La2AgCuSe4 (C2/m)

This crystal was derived from La2AgCuO4 (C2/m; itself made from LaCuO2 by substitution) by replacing O by Se.

PBEsol: plane-wave DFT (Quantum ESPRESSO), gave the structure
HSE06: hybrid DFT (VASP), at the PBEsol geometry
rSCAN: meta-GGA DFT (VASP), at the PBEsol geometry

Computing times, on virtual CPUs of a shared server
Method | k-points | One run
PBEsol (Quantum ESPRESSO) | 6×6×3 | 5.6 min on 8 CPUs
rSCAN (VASP) | 6×6×3 | not given
HSE06 (VASP) | 3×3×2 | not given
One run is the wall time to compute the 8-atom cell from scratch, at fixed geometry with those k-points, plus any analysis of its bands, orbitals and charges, which differs between methods.

A machine-learned potential finds that this structure, once disturbed, distorts and gains at least 34 meV per atom. The HSE06 k-mesh misses a band edge, which was reached by a step of 0.18 eV along the PBEsol bands.

Monoclinic, C2/m (No. 12), with a = 15.248 Å, b = 4.525 Å, c = 7.762 Å, β = 99.0°
Se 4i (0.1601, 0, 0.074), 4i (0.3522, 0, 0.466)
Cu 2d (0, 1/2, 1/2)
Ag 2a (0, 0, 0)
La 4i (0.2364, 0, 0.746)

La has 6 Se at 2.96 to 3.01 Å.

At 0 K, local-orbital PBE in the program CP2K finds almost no stiffness against one strain.

Property | Method and value
Band gap (eV) | PBEsol gives 1.90, HSE06 gives 2.98, rSCAN gives 2.27
Formation energy (eV/atom) | PBEsol gives −1.093
Volume per atom (Å³) | PBEsol gives 33.06

In PBEsol the gap is indirect; the valence edge is mainly Se p and Cu d. PBEsol in the program GPAW has no result, as its relaxation didn't settle in 14 steps. PBE+D3(BJ) in the program VASP has no result, as its relaxation didn't settle in 14 steps.